Computed properties of Li3Ga2AlS6 (C2/m)

This crystal was derived from Li3Ga2AlO6 (C2/m; itself made from LiGaO2 by substitution) by replacing O by S.

Method
We optimised the atoms and lattice with plane-wave PBEsol in Quantum ESPRESSO, keeping the symmetry. We then ran the hybrid PBE0@PBE (GPAW) on the result. For comparison we relaxed it with the machine-learned potential SevenNet-0.

Computing times, on virtual CPUs of a shared server
Method | k-points | One run
PBEsol (Quantum ESPRESSO) | 6×6×6 | 4.9 min on 8 CPUs
PBE0@PBE (GPAW) | 4×4×3 | not given
SevenNet-0 | n/a | under 1 s on 1 CPU
One run is the wall time to compute the 12-atom cell from scratch, at fixed geometry with those k-points, plus any analysis of its bands, orbitals and charges, which differs between methods.

The PBE0@PBE k-mesh misses a band edge, which was reached by a step of 0.42 eV along the PBEsol bands. The formation energy's elemental references include the S8 molecule.

Structure
The crystal is monoclinic (C2/m). Its primitive cell in fractional coordinates:
a, b, c = 6.066, 6.066, 6.343 Å; α, β, γ = 99.17°, 99.17°, 120°
Li 0.8314 0.1686 0
Li 0.1686 0.8314 0
Li 0.5 0.5 0
S 0.5949 0.9243 0.2722
S 0.0757 0.4051 0.7278
S 0.9243 0.5949 0.2722
S 0.4051 0.0757 0.7278
S 0.2533 0.2533 0.2723
S 0.7467 0.7467 0.7277
Al 0 0 0.5
Ga 0.3336 0.6664 0.5
Ga 0.6664 0.3336 0.5

Li has 6 S at 2.59 to 2.62 Å; Al has 6 S at 2.42 Å; Ga has 6 S at 2.45 Å.

Properties
Property | Method and value
Band gap (eV) | PBEsol gives 1.43, PBE0@PBE gives 3.10
Formation energy (eV/atom) | PBEsol gives −1.051, SevenNet-0 gives −0.993
Volume per atom (Å³) | PBEsol gives 15.96, SevenNet-0 gives 16.59
Bulk modulus (GPa) | SevenNet-0 gives 52

In PBEsol the gap is indirect; the valence edge is mainly S p; the conduction edge is mainly Ga s and S p.

Stability
At 0 K, SevenNet-0 finds no imaginary vibration at the zone centre.